Crystal record: AuAlS2 (P2/c)

The starting structure is a calculated one from the Alexandria database (agm003033872).

We optimised the atoms and lattice with plane-wave r2SCAN in our DFT code, keeping the symmetry. For comparison we relaxed it with the hybrid HSE06 (our DFT code), PBEsol (our DFT code) and the machine-learned potential PET-MAD-S 1.6.

Computing times, on virtual CPUs of a shared AMD EPYC server
Method | k-points | One run
r2SCAN (our DFT code) | 4×7×4 | 42 s on 1 CPU
r2SCAN (GPAW) | 4×7×4 | not given
PBEsol (our DFT code) | 4×7×4 | 27 s on 1 CPU
r2SCAN+rVV10 (our DFT code) | 4×7×4 | 47 s on 1 CPU
mTASK (VASP) | 4×7×4 | not given
HSE06 (our DFT code) | 4×7×4 | 52 s on 2 CPUs
HSE03 (our DFT code) | 3×4×3 | 39 s on 1 CPU
PET-MAD-S 1.6 | n/a | under 1 s on 1 CPU
One run is the wall time to compute the 8-atom cell from scratch, at fixed geometry with those k-points, plus any analysis of its bands, orbitals and charges, which differs between methods. Semilocal runs correct the energies, forces and stresses of HSE03 (our DFT code) for a coarse k-mesh, and a single run's time leaves them out.

The formation energy's elemental references include the S8 molecule.

Property | r2SCAN | HSE06 | PBEsol | PET-MAD-S 1.6
Band gap (eV) | 0.93 | 1.32 | 0.41 | n/a
Formation energy (eV/atom) | −0.826 | −0.787 | −0.713 | −0.826
Volume per atom (Å³) | 18.81 | 18.82 | 18.42 | 18.85
Bulk modulus (GPa) | n/a | n/a | 85 | 87
Harmonic-mean electron mass (m_e) | 0.294 | n/a | 0.246 | n/a
Harmonic-mean hole mass (m_e) | 0.38 | n/a | 0.33 | n/a
Shear modulus (GPa) | n/a | n/a | 36 | 41
Debye temperature from elasticity (K) | n/a | n/a | 298 | 317
Highest TO phonon at Γ (cm⁻¹) | n/a | n/a | 442 | 455

In r2SCAN the gap is indirect; the conduction edge is mainly Au p and Al s. mTASK in the program VASP disagrees on the band gap, giving 1.77 eV.

At 0 K, PBEsol finds no imaginary vibration at the zone centre.

Monoclinic, P2/c (No. 13), with a = 6.961 Å, b = 3.553 Å, c = 6.134 Å, β = 97.3°
Al 2f (1/2, 0.232, 1/4)
S 4g (0.313, 0.247, 0.553)
Au 2a (0, 0, 0)

Al has 6 S at 2.38 to 2.48 Å.